Trigonal CrFe3S6 from first principles

This crystal was modelled from CrMn3S6 (R-3) by replacing Mn by Fe.

We optimised the atoms and lattice with plane-wave PBEsol in GPAW, keeping the symmetry. We then ran the hybrid HSE06 (VASP) on the result. For comparison we relaxed it with the machine-learned potential MACE-MPA-0.

Computing times, on virtual CPUs of a shared Intel Xeon server
Method | k-points | One run
PBEsol (GPAW) | 7×7×7 | 3.9 min on 8 CPUs
HSE06 (VASP) | 4×4×4 | not given
MACE-MPA-0 | n/a | under 1 s on 1 CPU
PBEsol+DMFT (w2dynamics) | 8×8×8 | not given
One run is the wall time to compute the 10-atom cell from scratch, at fixed geometry with those k-points, plus any analysis of its bands, orbitals and charges, which differs between methods. DMFT's k-points and times are for primitive cells, which can have fewer atoms, and one run covers its bands and all the iterations of its loop.

The formation energy's elemental references include the S8 molecule. The density of states is a broadened average over interpolated bands, and can be 20% or more from the value at the Fermi level itself. Bulk CrFe3S6 was computed with one antiparallel order, which can lower its symmetry. At its relaxed geometry under PBEsol, the parallel order ends within 15 meV per magnetic atom, so the true order is left open.

{"space_group": "R-3 (No. 148, hexagonal axes)", "abc_angstrom": [5.801, 5.801, 14.424], "angles": [90, 90, 120], "sites": [["S", "18f", 0.3361, 0.0041, 0.2537], ["Cr", "3b", 0, 0, 0.5], ["Fe", "3a", 0, 0, 0], ["Fe", "6c", 0, 0, 0.3284]]}

At 0 K, MACE-MPA-0 finds it unstable, with imaginary vibration in a supercell of 80 atoms (down to 53i cm⁻¹).

Property | Method and value
Formation energy (eV/atom) | MACE-MPA-0 gives −0.421
Spin moment per atom (μB) | PBEsol gives 0.13, HSE06 gives 0.00
Volume per atom (Å³) | PBEsol gives 14.01, MACE-MPA-0 gives 15.43
Bulk modulus (GPa) | MACE-MPA-0 gives 44
Density of states at E_F (states/eV per atom) | PBEsol gives 0.84

It has no band gap in PBEsol, and the states at the Fermi level are mainly Fe d. Dynamical mean-field theory (PBEsol+DMFT in w2dynamics; U = 4.5 eV and J = 0.7 eV on Cr d; U = 6.6 eV and J = 0.82 eV on Fe d; a static U of 3 eV on S p) describes the paramagnet at 600 K. Such results depend on U and J, and some true Mott insulators stay metals. The paramagnet is a metal whose carriers scatter off the localised d electrons of Cr, so no mass enhancement is given. It has unscreened d moments of up to 1.7 μB.